Orthorhombic V2C from first principles

This crystal was modelled from Nb2C (Pnma) by replacing Nb by Mo, then replacing Mo by V.

How was it computed?
The geometry is from PBEsol (GPAW, 500 eV cutoff) under symmetry constraints. Values from the machine-learned potential SevenNet-l3i5 and OFR2 (VASP) follow a separate relaxation.

Computing times, on virtual CPUs of a shared Intel Xeon server
Method | k-points | One run
PBEsol (GPAW) | 3×11×7 | 3.7 min on 4 CPUs
OFR2 (VASP) | 3×11×7 | not given
r2SCAN (VASP) | 3×11×7 | not given
SevenNet-l3i5 | n/a | 1.2 s on 1 CPU
One run is the wall time to compute the 12-atom cell from scratch, at fixed geometry with those k-points, plus any analysis of its bands, orbitals and charges, which differs between methods.

The formation energy's elemental references include diamond-cubic C. Optical values are for the mean permittivity over polarisations, from direct transitions, broadened by 0.1 eV or more, and lack excitons, local fields and phonons. They have a k-mesh of their own (4×16×10), which can leave them a few per cent off. Free electrons have Gaussian fillings of 0.2 eV here, and an assumed damping of 0.1 eV. In tests on known metals, the reflectance of orange or red light was typically 5 points off, but up to 30 in coloured ones such as copper and gold. In tests on known crystals, the index and extinction at 193 nm were typically 0.1 off, and at times 0.6. OFR2 is an orbital-free form of r2SCAN, made for metals, which takes the density's Laplacian in place of the kinetic energy density.

Where are the atoms?
The crystal is orthorhombic (Pnma). Its primitive cell in extended XYZ format, in Å:
12
Lattice="9.9875 0 0 0 2.8436 0 0 0 4.5077" pbc="T T T"
C 3.732 0.711 2.213
C 6.256 2.133 2.295
C 1.262 2.133 4.466
C 8.726 0.711 0.041
V 0.455 0.711 1.12
V 9.532 2.133 3.387
V 4.538 2.133 3.374
V 5.449 0.711 1.134
V 2.016 0.711 3.295
V 7.972 2.133 1.212
V 2.978 2.133 1.041
V 7.009 0.711 3.466

What does the calculation predict?
Property | PBEsol | SevenNet-l3i5 | OFR2
Formation energy (eV/atom) | −0.516 | −0.539 | −0.593
Volume per atom (Å³) | 10.67 | 11.03 | 10.71
Reflectance at 589 nm (%) | 52.6 | n/a | 56.6
Refractive index at 589 nm | 3.77 | n/a | 3.92
Extinction coefficient at 193 nm | 2.45 | n/a | 2.66
Bulk modulus (GPa) | n/a | 237 | n/a

It has no band gap in PBEsol, and the states at the Fermi level are mainly V d. In VASP, PBEsol gives a reflectance at 589 nm of 57.3% and an extinction coefficient at 193 nm of 2.70.

What is known of its stability?
At 0 K, SevenNet-l3i5 finds no imaginary vibration in a supercell of 48 atoms.